Computed properties of TlCuO (Pmmm)

This crystal was modelled from InCuO (Cmme; itself made from Cu2O by substitution) by replacing In by Tl.

We optimised the atoms and lattice with plane-wave LDA in VASP, keeping the symmetry. For comparison we relaxed it with the machine-learned potential MACE-MPA-0.

Computing times, on virtual CPUs of a shared server
Method | k-points | One run
LDA (VASP) | 7×7×9 | 4.2 min on 1 CPU
revTPSS (VASP) | 7×7×9 | 7.5 min on 4 CPUs
MACE-MPA-0 | n/a | under 1 s on 1 CPU
One run is the wall time to compute the 6-atom cell from scratch, at fixed geometry with those k-points, plus any analysis of its bands, orbitals and charges, which differs between methods.

An atom moved by 1.0 Å as the cell relaxed, so its bonds may not be those that it was built with. The cell's proportions changed by 31% as it relaxed. A machine-learned potential finds that this structure, once disturbed, distorts and gains at least 70 meV per atom. The relaxed crystal lies within 0.1 Å of the higher symmetry P4/mmm. In a test of crystals so near a higher symmetry, about one in twenty had stopped over 1 meV per atom short of its minimum.

Property | LDA | MACE-MPA-0
Formation energy (eV/atom) | −0.526 | −0.527
Volume per atom (Å³) | 17.55 | 20.48
Bulk modulus (GPa) | n/a | 45

It has no band gap in LDA. Local-orbital PBE in the program SIESTA disagrees on the formation energy, giving −0.390 eV/atom.

At 0 K, local-orbital PBE in the program SIESTA finds it unstable, with imaginary vibration at the zone centre (down to 56i cm⁻¹).

data_TlCuO
_symmetry_space_group_name_H-M 'Pmmm'
_symmetry_Int_Tables_number 47
_cell_length_a 3.526
_cell_length_b 3.828
_cell_length_c 3.902
_cell_angle_alpha 90
_cell_angle_beta 90
_cell_angle_gamma 90
loop_
_atom_site_label
_atom_site_fract_x
_atom_site_fract_y
_atom_site_fract_z
O1 0.5 0.5 0
Cu1 0 0.5 0
Tl1 0.5 0 0.5

Tl has 4 O at 2.73 Å.